IrInF6 (R-3m)

IrInF6 was modelled from RuAuF6 (R-3m) by replacing Au by In, then replacing Ru by Ir.

PBEsol: plane-wave DFT (our DFT code), gave the structure
HSE06: hybrid DFT (our DFT code), relaxed for itself
SevenNet-l3i5: machine-learned potential, relaxed for itself

Computing times, on virtual CPUs of a shared AMD EPYC server
Method | k-points | One run
PBEsol (our DFT code) | 8×8×8 | 38 s on 1 CPU
r2SCAN (our DFT code) | 8×8×8 | 27 s on 1 CPU
HSE06 (our DFT code) | 8×8×8 | 48 s on 8 CPUs
HISS (our DFT code) | 8×8×8 | 70 s on 8 CPUs
SevenNet-l3i5 | n/a | under 1 s on 1 CPU
One run is the wall time to compute the 8-atom cell from scratch, at fixed geometry with those k-points, plus any analysis of its bands, orbitals and charges, which differs between methods.

The cell's proportions changed by 57% as it relaxed. A machine-learned potential finds that this structure, once disturbed, distorts and gains at least 7 meV per atom. Relaxed with PBEsol (VASP) in place of PBEsol (our DFT code), this cell has proportions that differ by 4%, so its geometry is uncertain. Spin-orbit coupling is left out of the properties listed below, though the crystal holds Ir.

The crystal is trigonal (R-3m). Its primitive cell in fractional coordinates:
a, b, c = 5.872, 5.872, 5.872 Å; α, β, γ = 109.26°, 109.26°, 109.26°
F 0.8217 0.5613 0.8217
F 0.1783 0.4387 0.1783
F 0.8217 0.8217 0.5613
F 0.1783 0.1783 0.4387
F 0.5613 0.8217 0.8217
F 0.4387 0.1783 0.1783
Ir 0.5 0.5 0.5
In 0 0 0

Method | Band gap (eV) | Formation energy (eV/atom) | Volume per atom (Å³) | Harmonic-mean electron mass (m_e)
PBEsol | 1.76 | −1.727 | 19.63 | 1.234
HSE06 | 3.96 | −1.912 | 20.23 | 0.944
SevenNet-l3i5 | n/a | n/a | 19.38 | n/a

In PBEsol the gap is direct; the valence edge is mainly Ir d; the conduction edge is mainly In s and F p. In VASP, PBEsol gives a volume per atom of 18.27 Å³. OptPBE-vdW in the program VASP disagrees on the volume per atom, giving 17.29 Å³. The hybrid HISS in our DFT code disagrees on the band gap, giving 5.16 eV. Local-orbital LDA in the program SIESTA has no result, as it relaxes the crystal to another structure.

At 0 K, PBEsol finds it unstable, with imaginary vibration at the zone centre (down to 26i cm⁻¹).